Relaxed structures: TiFe2Sn

Films of TiFe2Sn with (110) faces were cut to different thicknesses. Each has the bulk's composition, and bare surfaces. The in-plane lattice was held at the bulk's, and all atoms relaxed.

TiFe2Sn (Fm-3m), relaxed in PBEsol (GPAW):
{"group": "Fm-3m", "cell": {"a": 5.968}, "sites": [["Fe", "8c", 0.25, 0.25, 0.25], ["Sn", "4b", 0, 0, 0.5], ["Ti", "4a", 0, 0, 0]]}

The (110) surface of TiFe2Sn (Fm-3m), 4.2 Å film, spin-polarized, relaxed in PBEsol (GPAW) (doubtful):
8
Lattice="5.9678 0 0 0 4.2199 0 0 0 15.11" pbc="T T F"
Sn 0 2.11 6.106
Ti 2.984 2.11 6.471
Fe 1.369 0 6.784
Fe 4.599 0 6.784
Fe 1.615 2.11 8.326
Fe 4.353 2.11 8.326
Ti 0 0 8.639
Sn 2.984 0 9.004

The (110) surface of TiFe2Sn (Fm-3m), 6.3 Å film, spin-polarized, relaxed in PBEsol (GPAW):
12
Lattice="5.9678 0 0 0 4.2199 0 0 0 17.2199" pbc="T T F"
Sn 0 2.11 6.209
Fe 1.44 0 6.588
Fe 4.528 0 6.588
Ti 2.984 2.11 6.56
Ti 0 0 8.61
Sn 2.984 0 8.61
Fe 1.456 2.11 8.61
Fe 4.512 2.11 8.61
Fe 1.44 0 10.632
Fe 4.528 0 10.632
Ti 2.984 2.11 10.659
Sn 0 2.11 11.011

The (110) surface of TiFe2Sn (Fm-3m), 8.4 Å film, spin-polarized, relaxed in PBEsol (GPAW):
16
Lattice="5.9678 0 0 0 4.2199 0 0 0 19.3299" pbc="T T F"
Sn 0 2.11 6.193
Ti 2.984 2.11 6.545
Fe 1.423 0 6.628
Fe 4.545 0 6.628
Fe 1.482 2.11 8.528
Fe 4.486 2.11 8.528
Ti 0 0 8.613
Sn 2.984 0 8.666
Sn 0 2.11 10.664
Ti 2.984 2.11 10.717
Fe 1.502 0 10.802
Fe 4.466 0 10.802
Fe 1.561 2.11 12.702
Fe 4.407 2.11 12.702
Ti 0 0 12.785
Sn 2.984 0 13.137
